Relaxed structures: Pb4SnSe2Te3

One point defect at a time was put into Pb4SnSe2Te3: Pb-on-Se antisite (next to 4 Pb and 2 Sn); Te vacancy (next to 5 Pb and 1 Sn); Pb vacancy (site 1 of 4). The perfect cell has 30 atoms. Its lattice was held, and the atoms relaxed.

Pb4SnSe2Te3 (Cm), relaxed in r2SCAN:
{"group": "Cm", "cell": {"a": 15.108, "b": 4.499, "c": 11.018, "beta": 119.84}, "sites": [["Pb", "2a", 0.0125, 0, 0.5163], ["Pb", "2a", 0.1098, 0.5, 0.8979], ["Pb", "2a", 0.2007, 0, 0.2919], ["Pb", "2a", 0.4085, 0, 0.0864], ["Se", "2a", 0.191, 0, 0.8027], ["Se", "2a", 0.4906, 0.5, 0.986], ["Sn", "2a", 0.3093, 0.5, 0.7195], ["Te", "2a", 0.0933, 0.5, 0.3987], ["Te", "2a", 0.301, 0.5, 0.1986], ["Te", "2a", 0.3833, 0, 0.6019]]}

Pb4SnSe2Te3 (Cm), relaxed in PBEsol:
{"group": "Cm", "cell": {"a": 14.718, "b": 4.441, "c": 10.845, "beta": 119.46}, "sites": [["Pb", "2a", 0.0074, 0, 0.5201], ["Pb", "2a", 0.1062, 0.5, 0.9008], ["Pb", "2a", 0.1975, 0, 0.2921], ["Pb", "2a", 0.409, 0, 0.0902], ["Se", "2a", 0.1957, 0, 0.7988], ["Se", "2a", 0.4959, 0.5, 0.9818], ["Sn", "2a", 0.3028, 0.5, 0.7217], ["Te", "2a", 0.0965, 0.5, 0.3999], ["Te", "2a", 0.3053, 0.5, 0.1959], ["Te", "2a", 0.3836, 0, 0.5988]]}

A neutral Pb-on-Se antisite (next to 4 Pb and 2 Sn) in Pb4SnSe2Te3 (Cm), 30-atom cell, relaxed in r2SCAN:
30
Lattice="7.5542 -6.7492 0.0042 7.5542 6.7492 0.0042 -5.4885 0 9.5536" pbc="T T T"
Se 7.455 -2.229 0.006
Se 15.009 -0.021 0.01
Pb 5.39 -4.499 0.96
Pb 5.635 0 1.037
Pb 5.635 4.5 1.037
Se 3.465 -2.298 1.832
Se 11.019 0.049 1.836
Pb 3.35 2.25 1.779
Sn 9.227 2.25 2.756
Sn 9.007 -2.258 2.934
Sn 1.453 0.008 2.929
Te 7.084 -4.499 3.717
Te 7.084 -0.012 3.731
Te 7.084 4.512 3.731
Pb 4.818 2.25 4.53
Pb 4.811 -2.238 4.748
Pb 12.365 -0.012 4.752
Te 2.743 -4.499 5.531
Te 2.736 -0.014 5.667
Te 2.736 4.514 5.667
Pb 0.688 -2.233 6.906
Pb 8.242 -0.016 6.911
Pb 0.669 2.25 6.88
Te 6.048 -2.225 7.595
Te -1.506 -0.025 7.591
Te 6.035 2.25 7.602
Pb 3.81 -4.499 8.76
Pb 4.076 0.002 8.847
Pb 4.076 4.497 8.847
Se 1.908 2.25 9.531

A neutral Pb-on-Se antisite (next to 4 Pb and 2 Sn) in Pb4SnSe2Te3 (Cm), 30-atom cell, relaxed in PBEsol:
30
Lattice="7.359 -6.6615 0.0068 7.359 6.6615 0.0068 -5.3434 0 9.4376" pbc="T T T"
Se 7.281 -2.219 0.106
Se 14.64 -0.001 0.113
Se 7.255 2.221 0.068
Pb 5.265 -4.441 0.966
Pb 5.409 -0.003 1.026
Pb 5.409 4.444 1.026
Se 3.353 -2.235 1.844
Pb 3.277 2.221 1.811
Se 10.712 0.015 1.851
Sn 8.783 -2.145 2.731
Sn 1.424 -0.076 2.724
Sn 8.901 2.221 2.696
Te 6.936 -4.441 3.715
Te 6.886 0.034 3.769
Te 6.886 4.407 3.769
Pb 4.695 2.221 4.545
Pb 4.731 -6.637 4.632
Pb 4.731 -2.245 4.632
Te 2.672 -4.441 5.52
Te 2.681 -0.027 5.612
Te 2.681 4.468 5.612
Pb 0.695 2.221 6.747
Pb 0.699 -2.2 6.787
Pb 8.058 -0.02 6.794
Te 5.904 -2.208 7.536
Te -1.455 -0.013 7.529
Te 5.901 2.221 7.541
Pb 3.76 -4.441 8.623
Pb 3.912 0.011 8.646
Pb 3.912 4.43 8.646

A neutral Te vacancy (next to 5 Pb and 1 Sn) in Pb4SnSe2Te3 (Cm), 30-atom cell, relaxed in r2SCAN:
29
Lattice="7.5542 -6.7492 0.0042 7.5542 6.7492 0.0042 -5.4885 0 9.5536" pbc="T T T"
Se 7.603 -2.234 0.12
Se 7.603 2.234 0.12
Se 0.067 0 0.217
Pb 5.325 -4.49 0.987
Pb 5.31 0 1.007
Pb 5.325 4.49 0.987
Se 3.544 -2.243 1.923
Se 11.079 0 1.883
Se 3.544 2.243 1.923
Sn 8.938 -2.201 2.674
Sn 1.288 0 2.667
Sn 8.938 2.201 2.674
Te 7.151 0 3.813
Te 7.071 -4.461 3.866
Te 7.071 4.461 3.866
Pb 12.265 0 4.604
Pb 4.78 -2.328 4.659
Pb 4.78 2.328 4.659
Te 2.813 -4.462 5.743
Te 2.813 4.462 5.743
Pb 0.851 -2 6.831
Pb 8.159 0 6.773
Pb 0.851 2 6.831
Te 6.162 -2.274 7.644
Te 6.162 2.274 7.644
Te -1.419 0 7.692
Pb 3.801 0 8.386
Pb 3.948 -4.454 8.74
Pb 3.948 4.454 8.74

A neutral Te vacancy (next to 5 Pb and 1 Sn) in Pb4SnSe2Te3 (Cm), 30-atom cell, relaxed in PBEsol:
29
Lattice="7.359 -6.6615 0.0068 7.359 6.6615 0.0068 -5.3434 0 9.4376" pbc="T T T"
Se 7.315 -2.189 0.115
Se 7.315 2.189 0.115
Se -0.046 0 0.217
Pb 5.285 -4.388 0.98
Pb 5.272 0 0.962
Pb 5.285 4.388 0.98
Se 10.695 0 1.776
Se 3.337 -2.185 1.901
Se 3.337 2.185 1.901
Sn 8.814 -2.192 2.673
Sn 1.351 0 2.66
Sn 8.814 2.192 2.673
Te 6.826 -4.393 3.828
Te 6.928 0 3.765
Te 6.826 4.393 3.828
Pb 4.686 -2.196 4.615
Pb 12.02 0 4.552
Pb 4.686 2.196 4.615
Te 2.673 -4.391 5.634
Te 2.673 4.391 5.634
Pb 0.845 -1.997 6.735
Pb 8.04 0 6.734
Pb 0.845 1.997 6.735
Te 6.008 -2.309 7.532
Te 6.008 2.309 7.532
Te -1.498 0 7.558
Pb 3.88 0 8.463
Pb 3.86 -4.422 8.641
Pb 3.86 4.422 8.641

A neutral Pb vacancy (site 1 of 4) in Pb4SnSe2Te3 (Cm), 30-atom cell, relaxed in r2SCAN:
29
Lattice="7.5542 -6.7492 0.0042 7.5542 6.7492 0.0042 -5.4885 0 9.5536" pbc="T T T"
Se 0.033 0 0.345
Pb 5.617 -4.646 0.941
Pb 5.617 4.646 0.941
Pb 5.488 0 1.083
Se 11.067 0 1.751
Se 3.27 -1.949 1.876
Se 3.27 1.949 1.876
Sn 1.508 0 2.695
Sn 8.955 -2.184 2.878
Sn 8.955 2.184 2.878
Te 7.133 -4.554 3.701
Te 7.133 4.554 3.701
Te 7.072 0 3.789
Pb 4.74 -2.326 4.761
Pb 12.301 0 4.764
Pb 4.74 2.326 4.761
Te 2.734 0 5.49
Te 2.72 -4.529 5.614
Te 2.72 4.529 5.614
Pb 0.679 -2.297 6.905
Pb 0.679 2.297 6.905
Te 6.051 -2.234 7.616
Te -1.455 0 7.552
Te 6.051 2.234 7.616
Pb 4.084 -4.398 8.719
Pb 4.084 4.398 8.719
Pb 4.067 0 8.833
Se 1.99 -2.284 9.525
Se 1.99 2.284 9.525

A neutral Pb vacancy (site 1 of 4) in Pb4SnSe2Te3 (Cm), 30-atom cell, relaxed in PBEsol:
29
Lattice="7.359 -6.6615 0.0068 7.359 6.6615 0.0068 -5.3434 0 9.4376" pbc="T T T"
Se 7.314 -2.249 0.105
Se 7.314 2.249 0.105
Se -0.006 0 0.223
Pb 5.361 -4.498 0.917
Pb 5.361 4.498 0.917
Pb 5.338 0 1.092
Se 3.328 -2.155 1.84
Se 10.728 0 1.834
Se 3.328 2.155 1.84
Sn 1.424 0 2.593
Sn 8.739 -2.155 2.769
Sn 8.739 2.155 2.769
Te 6.905 -4.431 3.74
Te 6.905 4.431 3.74
Te 6.918 0 3.82
Pb 4.623 -2.284 4.645
Pb 12.036 0 4.635
Pb 4.623 2.284 4.645
Te 2.655 -4.499 5.57
Te 2.66 0 5.606
Te 2.655 4.499 5.57
Pb 0.692 -2.267 6.759
Pb 0.692 2.267 6.759
Te 5.923 -2.18 7.54
Te -1.396 0 7.523
Te 5.923 2.18 7.54
Pb 3.949 -4.385 8.586
Pb 3.905 0 8.59
Pb 3.949 4.385 8.586
